Relaxed structures: ZnSiN2

In ZnSiN2, one N atom in 14 (next to 3 Si and 1 Zn) was replaced by C or O. All runs used one cell of 28 atoms, in which the atoms and the lattice relaxed.

C substituting for N (next to 3 Si and 1 Zn) in ZnSiN2 (R3m), 1 in 14, relaxed in PBEsol:
{"group": "R3", "cell": {"a": 8.07, "c": 15.539}, "sites": [["C", "3a", 0, 0, 0.3438], ["N", "3a", 0, 0, 0.8284], ["N", "9b", 0.0452, 0.8103, 0.0138], ["N", "9b", 0.0488, 0.8063, 0.4954], ["N", "9b", 0.1415, 0.4291, 0.8271], ["N", "9b", 0.1437, 0.4324, 0.347], ["Si", "3a", 0, 0, 0.7206], ["Si", "9b", 0.0477, 0.8117, 0.3867], ["Si", "9b", 0.1428, 0.4293, 0.7198], ["Zn", "3a", 0, 0, 0.2146], ["Zn", "9b", 0.0513, 0.8117, 0.8794], ["Zn", "9b", 0.1443, 0.4298, 0.2117]]}

O substituting for N (next to 3 Si and 1 Zn) in ZnSiN2 (R3m), 1 in 14, spin-polarized, relaxed in PBEsol:
{"group": "R3", "cell": {"a": 8.164, "c": 15.437}, "sites": [["N", "3a", 0, 0, 0.8287], ["N", "9b", 0.0441, 0.8086, 0.0138], ["N", "9b", 0.0475, 0.8101, 0.4947], ["N", "9b", 0.141, 0.4266, 0.8286], ["N", "9b", 0.1431, 0.4306, 0.3469], ["O", "3a", 0, 0, 0.3482], ["Si", "3a", 0, 0, 0.7212], ["Si", "9b", 0.0505, 0.8009, 0.3878], ["Si", "9b", 0.1413, 0.4292, 0.721], ["Zn", "3a", 0, 0, 0.2052], ["Zn", "9b", 0.0472, 0.8096, 0.8782], ["Zn", "9b", 0.1435, 0.4293, 0.2112]]}
